Computed properties of SrMgPt2Sn (I-4m2)

The starting structure is a calculated one from the Alexandria database (agm005017884).

Our DFT code relaxed the cell in r2SCAN, with our DFT code's soft PAW datasets, plane waves to 500 eV, Gaussian smearing of 0.1 eV. A copy was also relaxed with PBEsol (our DFT code), r2SCAN+D3(BJ)+SOC (our DFT code) and the machine-learned potential PET-MAD-S 1.6.

Computing times, on virtual CPUs of a shared AMD EPYC server
Method | k-points | One run
r2SCAN (our DFT code) | 9×9×9 | 75 s on 1 CPU
r2SCAN (VASP) | 9×9×9 | not given
PBEsol (our DFT code) | 9×9×9 | 49 s on 1 CPU
TM (VASP) | 9×9×9 | not given
r2SCAN+D3(BJ)+SOC (our DFT code) | 9×9×9 | 60 s on 2 CPUs
HSE06 (our DFT code) | 9×9×9 | 53 s on 8 CPUs
PET-MAD-S 1.6 | n/a | under 1 s on 1 CPU
One run is the wall time to compute the 5-atom cell from scratch, at fixed geometry with those k-points, plus any analysis of its bands, orbitals and charges, which differs between methods.

The density of states is a broadened average over interpolated bands, and can be 20% or more from the value at the Fermi level itself.

Formation energy (eV/atom): r2SCAN gives −0.879, PBEsol gives −0.787, r2SCAN+D3(BJ)+SOC gives −0.845, PET-MAD-S 1.6 gives −0.913
Volume per atom (Å³): r2SCAN gives 22.22, PBEsol gives 21.84, r2SCAN+D3(BJ)+SOC gives 21.75, PET-MAD-S 1.6 gives 22.27
Bulk modulus (GPa): PBEsol gives 91, PET-MAD-S 1.6 gives 83
Density of states at E_F (states/eV per atom): r2SCAN gives 0.43, PBEsol gives 0.44, r2SCAN+D3(BJ)+SOC gives 0.43
Shear modulus (GPa): PBEsol gives 27, PET-MAD-S 1.6 gives 30
Debye temperature from elasticity (K): PBEsol gives 204, PET-MAD-S 1.6 gives 214

It has no band gap in r2SCAN. It has none in HSE06 either.

At 0 K, PBEsol finds no imaginary vibration at the zone centre.

The crystal is tetragonal (I-4m2). Its primitive cell in POSCAR format:
SrMgPt2Sn
1.0
4.3613 0 0
0 -4.3613 0
-2.1806 -2.1806 -5.8407
Mg Sr Sn Pt
1 1 1 2
Direct
0.25 0.25 0.5
0 0 0
0.75 0.75 0.5
0.6134 0.3866 0.2267
0.3866 0.6134 0.7733